Computed properties of Nb3VAu2 (P1)

Nb3VAu2 was derived from Nb2Au (Fmmm) by replacing 25% of the Nb by V in an ordered pattern, then rearranging the V and Nb atoms into a pattern of space group P1.

Method
The geometry is from PBEsol (420 eV cutoff). Values from the hybrid HSE06 and the machine-learned potential PET-MAD-S 1.6 follow a separate relaxation.

Computing times, on virtual CPUs of a shared AMD EPYC server
Method | k-points | One run
PBEsol | 14×7×5 | 1.8 min on 1 CPU
r2SCAN | 14×7×5 | 2 min on 1 CPU
HSE06 | 11×6×4 | 1.8 min on 4 CPUs
PET-MAD-S 1.6 | n/a | under 1 s on 1 CPU
One run is the wall time to compute the 6-atom cell from scratch, at fixed geometry with those k-points, plus any analysis of its bands, orbitals and charges, which differs between methods.

HSE06 tends to make a metal's bands too wide and its moments too large, so a GGA is often nearer to measurement. The density of states is a broadened average over interpolated bands, and can be 20% or more from the value at the Fermi level itself.

Structure
{"space_group": "P1 (No. 1)", "abc_angstrom": [2.747, 5.459, 6.937], "angles": [98.91, 99.35, 101.02], "sites": [["V", "1a", 0.6695, 0.8373, 0.3485], ["Nb", "1a", 0.6697, 0.3347, 0.3378], ["Nb", "1a", 0.3297, 0.1653, 0.6723], ["Nb", "1a", 0.3431, 0.6706, 0.6673], ["Au", "1a", 0.9838, 0.9985, 0.0158], ["Au", "1a", 0.0302, 0.5065, 0.0105]]}

Properties
Property | Method and value
Formation energy (eV/atom) | PBEsol gives −0.102, HSE06 gives −0.095, PET-MAD-S 1.6 gives −0.070
Volume per atom (Å³) | PBEsol gives 16.48, HSE06 gives 16.74, PET-MAD-S 1.6 gives 17.04
Bulk modulus (GPa) | PET-MAD-S 1.6 gives 160
Density of states at E_F (states/eV per atom) | PBEsol gives 0.68, HSE06 gives 0.49

It has no band gap in PBEsol, and the states at the Fermi level are mainly Nb d and V d. It has none in HSE06 either.

Stability
At 0 K, PET-MAD-S 1.6 finds no imaginary vibration in a supercell of 12 atoms.